Relaxed structures: Cd6Se5Te

In Cd6Se5Te, one Cd atom in 12 (site 5 of 6) was replaced by Zn or Ga. All runs used one cell of 24 atoms, in which the atoms and the lattice relaxed.

Zn substituting for Cd (site 5 of 6) in Cd6Se5Te (Pm), 1 in 12, relaxed in r2SCAN (VASP):
24
Lattice="7.5511 -4.3635 0.0018 -7.5511 -4.3635 -0.0018 -0.0026 -4.3635 -10.6806" pbc="T T T"
Cd -0.014 -8.703 -10.642
Cd -0.014 -4.387 -10.642
Cd -3.751 -6.545 -10.547
Cd 3.769 -6.545 -10.527
Se -1.236 -10.909 -9.792
Se -5.058 -8.72 -9.724
Se 2.493 -8.734 -9.722
Se -1.239 -6.545 -9.639
Zn -1.249 -6.545 -7.164
Cd -1.253 -10.909 -7.149
Cd 2.498 -8.72 -7.063
Cd 2.497 -4.37 -7.063
Se -2.441 -8.615 -6.383
Se -2.441 -4.475 -6.383
Se 1.103 -6.545 -6.289
Se -6.317 -6.545 -6.219
Cd -2.403 -8.706 -3.733
Cd -2.403 -4.385 -3.733
Cd 1.147 -6.545 -3.619
Cd 1.158 -2.182 -3.573
Te 3.789 -6.545 -2.694
Se -0.002 -8.727 -2.632
Te -3.772 -6.545 -2.649
Se -0.002 -4.364 -2.632

Zn substituting for Cd (site 5 of 6) in Cd6Se5Te (Pm), 1 in 12, relaxed in PBEsol (VASP):
24
Lattice="7.4925 -4.3287 0.0007 -7.4925 -4.3287 -0.0007 -0.001 -4.3287 -10.5957" pbc="T T T"
Cd -0.014 -8.635 -10.56
Cd -0.014 -4.351 -10.56
Cd -3.72 -6.493 -10.467
Cd 3.739 -6.493 -10.444
Se -1.227 -10.822 -9.712
Se 2.474 -8.665 -9.647
Se -5.018 -8.649 -9.648
Se -1.228 -6.493 -9.567
Cd -1.242 -10.822 -7.088
Zn -1.233 -6.493 -7.105
Cd 2.481 -8.651 -7.008
Cd 2.481 -4.335 -7.008
Se -2.421 -8.549 -6.33
Se -2.421 -4.437 -6.33
Se -6.265 -6.493 -6.168
Se 1.104 -6.493 -6.238
Cd -2.387 -8.637 -3.7
Cd -2.387 -4.349 -3.7
Cd 1.14 -6.493 -3.59
Cd 1.15 -2.164 -3.544
Te 3.759 -6.493 -2.672
Se -0.003 -8.656 -2.612
Te -3.744 -6.493 -2.626
Se -0.003 -4.33 -2.612

Ga substituting for Cd (site 5 of 6) in Cd6Se5Te (Pm), 1 in 12, relaxed in r2SCAN (VASP):
24
Lattice="7.601 -4.3987 -0.0006 -7.601 -4.3987 0.0006 0.0009 -4.3987 -10.6911" pbc="T T T"
Cd 0.004 -8.79 -10.659
Cd 0.004 -4.406 -10.659
Cd -3.796 -6.598 -10.555
Cd 3.803 -6.598 -10.539
Se -1.237 -10.997 -9.812
Se -5.082 -8.797 -9.741
Se 2.519 -8.798 -9.741
Se -1.245 -6.598 -9.657
Cd -1.246 -10.997 -7.163
Cd 2.509 -8.794 -7.081
Ga -1.276 -6.598 -7.137
Cd 2.509 -4.402 -7.081
Se -2.465 -8.714 -6.379
Se -2.465 -4.482 -6.379
Se 1.122 -6.598 -6.293
Se -6.349 -6.598 -6.24
Cd -2.418 -8.781 -3.702
Cd -2.418 -4.415 -3.702
Cd 1.148 -6.598 -3.598
Cd 1.169 -2.199 -3.591
Te -3.798 -6.598 -2.661
Te 3.81 -6.598 -2.699
Se 0.005 -8.805 -2.647
Se 0.005 -4.391 -2.647

Ga substituting for Cd (site 5 of 6) in Cd6Se5Te (Pm), 1 in 12, relaxed in PBEsol (VASP):
24
Lattice="7.5398 -4.3633 -0.0045 -7.5398 -4.3633 0.0045 0.0065 -4.3633 -10.6079" pbc="T T T"
Cd 0.009 -8.722 -10.576
Cd 0.009 -4.368 -10.576
Cd -3.76 -6.545 -10.478
Cd 3.776 -6.545 -10.459
Se -1.224 -10.908 -9.733
Se -5.035 -8.725 -9.665
Se 2.504 -8.728 -9.67
Se -1.229 -6.545 -9.595
Cd -1.23 -10.908 -7.104
Ga -1.26 -6.545 -7.085
Cd 2.493 -8.727 -7.031
Cd 2.493 -4.363 -7.031
Se -2.444 -8.651 -6.324
Se -2.444 -4.439 -6.324
Se -6.292 -6.545 -6.185
Se 1.127 -6.545 -6.243
Cd -2.399 -8.709 -3.669
Cd -2.399 -4.381 -3.669
Cd 1.14 -6.545 -3.57
Cd 1.16 -2.182 -3.56
Te 3.779 -6.545 -2.682
Se 0.006 -8.733 -2.625
Te -3.768 -6.545 -2.634
Se 0.006 -4.357 -2.625
